Computed properties of TiMn7Ge4 (C2/m)

TiMn7Ge4 was built from Mn2Ge (I4/mmm) by replacing 12.5% of the Mn by Ti in an ordered pattern.

Method
We optimised the atoms and lattice with plane-wave PBEsol in our DFT code, keeping the symmetry. For comparison we relaxed it with the machine-learned potential PET-OMat-S.

Computing times, on virtual CPUs of a shared AMD EPYC server
Method | k-points | One run
PBEsol (our DFT code) | 7×7×7 | 88 s on 2 CPUs
PET-OMat-S | n/a | under 1 s on 1 CPU
PBEsol+DMFT (w2dynamics) | 8×8×8 | not given
One run is the wall time to compute the 12-atom cell from scratch, at fixed geometry with those k-points, plus any analysis of its bands, orbitals and charges, which differs between methods. DMFT's k-points and times are for primitive cells, which can have fewer atoms, and one run covers its bands and all the iterations of its loop.

The cell's proportions changed by 34% as it relaxed. The formation energy's elemental references include antiferromagnetic fcc Mn. Bulk TiMn7Ge4 was computed with parallel spins. At its relaxed geometry under PBEsol, the lower of two antiparallel starts ends about 20 meV per magnetic atom higher, and no other order was tried.

Properties
Property | PBEsol | PET-OMat-S
Formation energy (eV/atom) | −0.157 | −0.160
Spin moment per atom (μB) | 0.62 | n/a
Volume per atom (Å³) | 12.41 | 13.68
Bulk modulus (GPa) | 167 | n/a

It has no band gap in PBEsol, and the states at the Fermi level are mainly Mn d. Local-orbital LDA in the program CP2K disagrees on the spin moment per atom, giving 0.78 μB. r2SCAN in our DFT code has no result, as it relaxes the crystal to another structure. Dynamical mean-field theory (PBEsol+DMFT in w2dynamics; U = 6 eV and J = 0.76 eV on Mn d; U = 3.7 eV and J = 0.57 eV on Ti d) describes the paramagnet at 600 K. Such results depend on U and J. The paramagnet is a metal whose carriers scatter off the localised d electrons of Mn, so no mass enhancement is given. It has unscreened d moments of up to 2.6 μB.

Stability
At 0 K, PBEsol finds no imaginary vibration at the zone centre, though PET-OMat-S finds almost no stiffness against one strain.

Structure
data_TiMn7Ge4
_symmetry_space_group_name_H-M 'C2/m'
_symmetry_Int_Tables_number 12
_cell_length_a 4.929
_cell_length_b 12.785
_cell_length_c 4.929
_cell_angle_alpha 90
_cell_angle_beta 106.51
_cell_angle_gamma 90
loop_
_atom_site_label
_atom_site_fract_x
_atom_site_fract_y
_atom_site_fract_z
Ti1 0 0.5 0.5
Mn1 0 0 0
Mn2 0 0.5 0
Mn3 0 0 0.5
Mn4 0.2467 0.1675 0.247
Ge1 0.2511 0.3534 0.2485